Magnetic moments of Sm3Mn2GeSi (Pbcm)

The starting structure is that of Dy3Rh2Ge2 (Pbcm), with Dy replaced by Sm, Rh replaced by Mn, and the Ge on one of its sites replaced by Si.

Method
VASP relaxed the atoms and the lattice in PBE, with PBE PAW potentials (Si, Mn_pv, Ge_d, Sm_3), a 520 eV cutoff, Gaussian smearing of 0.1 eV and 5×4×2 k-points along the computed cell's own vectors. The spins are collinear and spin–orbit coupling is left out, so no moment has an orbital part. An atom's moment is the part within a sphere round it, so the atoms' moments needn't add up to the cell's. In a test, such moments on V to Ni lay typically 0.2 to 0.4 μB from measured ordered moments. In a test, a search of spin orders like the one below ended with antiparallel spins for three in four known antiferromagnets, and with parallel ones for seven in eight ferromagnets.

Computing times, on virtual CPUs of a shared server
Method | k-points | Work | Runs | Total CPU time
PBE (VASP) | 5×4×2 | 1 cell of 28 atoms, relaxed | 6 | 15 h
A total includes any relaxation, mostly from another method's geometry, and further runs for band edges, spin states, other properties or references, whose cells and meshes can differ.

The 4f electrons of Sm are frozen in the core, as in Sm³⁺, so no computed moment includes theirs. By Hund's rules the free ion has 0.71 μB, from spin and orbit together, and a crystal's field can lower that. The PBE formation energy is against the pure elements, each relaxed by the same method, and has no fitted corrections. In a test on known compounds, such values lay typically 0.05 eV per atom from measured enthalpies, and over 0.18 in one case of ten. It doesn't show whether the crystal is stable against other compounds.

Structure
The crystal is orthorhombic (Pbcm). Its 28-atom cell in JSON:
{"lattice_angstrom": [[5.8213, 0.0, 0.0], [0.0, 7.788, 0.0], [0.0, 0.0, 13.2625]], "species": ["Si", "Si", "Si", "Si", "Mn", "Mn", "Mn", "Mn", "Mn", "Mn", "Mn", "Mn", "Ge", "Ge", "Ge", "Ge", "Sm", "Sm", "Sm", "Sm", "Sm", "Sm", "Sm", "Sm", "Sm", "Sm", "Sm", "Sm"], "fractional": [[0.6525, 0.25, 0.0], [0.3475, 0.75, 0.0], [0.3475, 0.75, 0.5], [0.6525, 0.25, 0.5], [0.3889, 0.0358, 0.0866], [0.6111, 0.9642, 0.9134], [0.6111, 0.9642, 0.5866], [0.6111, 0.5358, 0.4134], [0.3889, 0.0358, 0.4134], [0.3889, 0.4642, 0.5866], [0.3889, 0.4642, 0.9134], [0.6111, 0.5358, 0.0866], [0.1567, 0.1068, 0.25], [0.8433, 0.8932, 0.75], [0.8433, 0.6068, 0.25], [0.1567, 0.3932, 0.75], [0.6357, 0.2516, 0.25], [0.3643, 0.7484, 0.75], [0.3643, 0.7516, 0.25], [0.6357, 0.2484, 0.75], [0.1279, 0.3992, 0.1018], [0.8721, 0.6008, 0.8982], [0.8721, 0.6008, 0.6018], [0.8721, 0.8992, 0.3982], [0.1279, 0.3992, 0.3982], [0.1279, 0.1008, 0.6018], [0.1279, 0.1008, 0.8982], [0.8721, 0.8992, 0.1018]]}

Spin moments in μB, without the 4f electrons of Sm, in the same order of atoms:
PBE: −0.02 −0.02 −0.02 −0.02 2.78 2.78 2.78 2.78 2.78 2.78 2.78 2.78 −0.03 −0.03 −0.03 −0.03 −0.22 −0.22 −0.22 −0.22 −0.19 −0.19 −0.19 −0.19 −0.19 −0.19 −0.19 −0.19

Results
Property | Method and value
Net spin moment of the 28-atom cell, without the 4f electrons of Sm | PBE gives 18.48 μB
Formation energy | PBE gives −0.381 eV/atom
Volume | PBE gives 21.47 Å³ per atom

In PBE the state given has parallel spins, and no gap or one of under 0.1 eV. Its spins started with sizes of 4 μB on Mn. The crystal was first relaxed from a start with parallel spins, and two other patterns of signs were then tried at that geometry. The first state is the one given. The nearest other had antiparallel spins that cancel, and lay 8 meV per atom of Mn above it. So small a difference leaves the true order open. The relaxation kept the symmetry of the atoms and their starting spins. Any distortions of under 0.02 Å were then averaged out.